Relaxed structures: Ba2Ca3Ag2

Films of Ba2Ca3Ag2 with (110) faces were cut to different thicknesses. Each has the bulk's composition, and bare surfaces. Indices refer to the conventional cell of the ordered crystal (C2/m). The in-plane lattice was held at the bulk's, and all atoms relaxed.

The (110) surface of Ba2Ca3Ag2 (C2/m), 4.2 Å film, relaxed in r2SCAN:
7
Lattice="6.9215 0.0636 0 -3.0073 9.3604 0 0 0 15.9176" pbc="T T F"
Ba 1.892 1.845 6.082
Ag -2.428 7.825 7.239
Ca -1.359 4.684 7.495
Ca 5.415 0.717 7.959
Ca 2.259 6.046 8.422
Ag 3.329 2.905 8.678
Ba -0.992 8.885 9.836

The (110) surface of Ba2Ca3Ag2 (C2/m), 4.2 Å film, relaxed in PBEsol:
7
Lattice="6.8005 -0.0004 0 -3.0369 8.8773 0 0 0 15.9176" pbc="T T F"
Ba 1.849 1.682 6.087
Ag -2.433 7.446 7.235
Ca -1.377 4.476 7.439
Ca 5.314 0.63 7.959
Ca 2.168 5.662 8.478
Ag 3.224 2.692 8.682
Ba -1.059 8.456 9.83

The (110) surface of Ba2Ca3Ag2 (C2/m), 12.6 Å film, relaxed in r2SCAN:
21
Lattice="6.9215 0.0636 0 -3.0073 9.3604 0 0 0 24.3111" pbc="T T F"
Ba 1.892 2.015 6.466
Ag 4.294 7.98 6.856
Ca -1.509 4.774 7.336
Ca 5.351 0.722 8.32
Ca 2.148 6.194 8.259
Ag 3.614 3.165 9.17
Ba -1.118 8.287 9.63
Ba 0.547 3.219 10.592
Ag 2.448 8.158 10.746
Ca 4 5.331 11.413
Ca 3.908 1.369 12.156
Ca 0.808 6.769 12.898
Ag 2.36 3.941 13.565
Ba -2.66 8.817 13.719
Ba -0.995 3.749 14.681
Ag 1.194 8.934 15.141
Ca 2.465 2.017 15.991
Ca 2.66 5.905 16.052
Ca -0.604 7.262 16.975
Ag 0.514 4.119 17.455
Ba 5.923 0.723 17.845

The (110) surface of Ba2Ca3Ag2 (C2/m), 12.6 Å film, relaxed in PBEsol:
21
Lattice="6.8005 -0.0004 0 -3.0369 8.8773 0 0 0 24.3111" pbc="T T F"
Ba 1.895 1.868 6.472
Ag 4.24 7.473 6.865
Ca -1.463 4.49 7.372
Ca 5.312 0.61 8.223
Ca 2.126 5.764 8.33
Ag 3.497 2.881 9.221
Ba -1.07 7.891 9.596
Ba 0.455 2.962 10.626
Ag 2.432 7.76 10.739
Ca 3.89 5.018 11.458
Ca 3.828 1.261 12.156
Ca 0.728 6.381 12.853
Ag 2.187 3.639 13.572
Ba -2.636 8.437 13.685
Ba -1.112 3.508 14.715
Ag 1.121 8.517 15.09
Ca 2.493 5.635 15.981
Ca 2.343 1.911 16.088
Ca -0.719 6.909 16.939
Ag 0.379 3.926 17.446
Ba 5.761 0.653 17.839
